C6H6AlIO2 (P-1)

C6H6AlIO2 was derived from C6H6BIO2 (P-1) by replacing B by Al.

The geometry is from HSE06+D3 (VASP, 520 eV cutoff) under symmetry constraints. Values from r2SCAN+D3(BJ) (our DFT code) follow a separate relaxation.

Computing times, on virtual CPUs of a shared AMD EPYC server
Method | k-points | One run
HSE06+D3 (VASP) | 4×2×2 | not given
r2SCAN+D3(BJ) (our DFT code) | 5×3×2 | 1.7 min on 1 CPU
MS1 (VASP) | 5×3×2 | not given
r2SCAN (our DFT code) | 5×3×2 | 32 s on 1 CPU
RS-DDH (VASP) | 3×2×1 | not given
One run is the wall time to compute the 32-atom cell from scratch, at fixed geometry with those k-points, plus any analysis of its bands, orbitals and charges, which differs between methods. One run of RS-DDH (VASP) leaves out the run for its permittivity. Semilocal runs correct the energies, forces and stresses of HSE06+D3 (VASP) for a coarse k-mesh, and a single run's time leaves them out.

The cell's proportions changed by 30% as it relaxed. Spin-orbit coupling is left out of the properties listed below, though the crystal holds I. The formation energy's elemental references include diamond-cubic C and the I2 molecule. HSE06+D3 (VASP): In tests on layered crystals, this functional mostly had a layer's own lattice within 1%, but put the layers 2 to 3% too far apart. The HSE06+D3 k-mesh is coarse, which can put its gap about 0.05 eV off.

Property | HSE06+D3 | r2SCAN+D3(BJ)
Band gap (eV) | 4.07 | 3.23
Formation energy (eV/atom) | n/a | −0.452
Volume per atom (Å³) | 12.40 | 12.12

In HSE06+D3 the gap is indirect; the valence edge is mainly I p and C p; the conduction edge is mainly C p. The hybrid RS-DDH in the program VASP disagrees on the band gap, giving 5.40 eV. The machine-learned potential MACE-MPA-0+D3(BJ) has no result, as its cell changes shape by over a third as it relaxes.

At 0 K, rVV10 in our DFT code finds no imaginary vibration at the zone centre.

Triclinic, P-1 (No. 2), with a = 5.265 Å, b = 7.713 Å, c = 10.165 Å, α = 105.2°, β = 90.5°, γ = 94.6°
H 2i (0.055, 0.112, 0.4034), 2i (0.758, 0.095, 0.5268), 2i (0.222, 0.589, 0.0783), 2i (0.435, 0.169, 0.8445), 2i (0.115, 0.191, 0.6693), 2i (0.160, 0.443, 0.5643)
Al 2i (0.475, 0.239, 0.4234)
C 2i (0.493, 0.428, 0.3242), 2i (0.334, 0.439, 0.2171), 2i (0.354, 0.583, 0.1588), 2i (0.548, 0.720, 0.2019), 2i (0.276, 0.291, 0.6985), 2i (0.309, 0.432, 0.6366)
O 2i (0.229, 0.073, 0.3941), 2i (0.762, 0.182, 0.4709)
I 2i (0.061, 0.227, 0.1215)